Relaxed structures: ScAlN2

Biaxial strain was applied to ScAlN2 in the (0001) plane. Positive strain is tensile. Indices refer to the conventional cell of the ordered crystal (R-3m). On the cubic axes of the simpler crystal in which Al and Sc aren't told apart, (0001) is of the type {111}. The atoms and the rest of the lattice relaxed, so that the only stress is the imposed one.

ScAlN2 (R-3m), relaxed in LDA (VASP):
{"group": "R-3m", "cell": {"a": 3.002, "c": 29.351}, "sites": [["Al", "6c", 0, 0, 0.3727], ["N", "3a", 0, 0, 0], ["N", "3b", 0, 0, 0.5], ["N", "6c", 0, 0, 0.2561], ["Sc", "6c", 0, 0, 0.122]]}

ScAlN2 (R-3m), -1% biaxial strain in the (0001) plane, relaxed in LDA (VASP):
{"group": "R-3m", "cell": {"a": 2.972, "c": 29.46}, "sites": [["Al", "6c", 0, 0, 0.3726], ["N", "3a", 0, 0, 0], ["N", "3b", 0, 0, 0.5], ["N", "6c", 0, 0, 0.2562], ["Sc", "6c", 0, 0, 0.1219]]}

ScAlN2 (R-3m), +1% biaxial strain in the (0001) plane, relaxed in LDA (VASP):
{"group": "R-3m", "cell": {"a": 3.032, "c": 29.243}, "sites": [["Al", "6c", 0, 0, 0.3727], ["N", "3a", 0, 0, 0], ["N", "3b", 0, 0, 0.5], ["N", "6c", 0, 0, 0.2559], ["Sc", "6c", 0, 0, 0.122]]}

ScAlN2 (R-3m), +2% biaxial strain in the (0001) plane, relaxed in LDA (VASP):
{"group": "R-3m", "cell": {"a": 3.062, "c": 29.136}, "sites": [["Al", "6c", 0, 0, 0.3728], ["N", "3a", 0, 0, 0], ["N", "3b", 0, 0, 0.5], ["N", "6c", 0, 0, 0.2558], ["Sc", "6c", 0, 0, 0.1221]]}

ScAlN2 (R-3m), +2% biaxial strain in the (0001) plane, other dimensions held, relaxed in LDA (VASP):
{"group": "R-3m", "cell": {"a": 3.062, "c": 29.351}, "sites": [["Al", "6c", 0, 0, 0.3728], ["N", "3a", 0, 0, 0], ["N", "3b", 0, 0, 0.5], ["N", "6c", 0, 0, 0.2558], ["Sc", "6c", 0, 0, 0.1221]]}
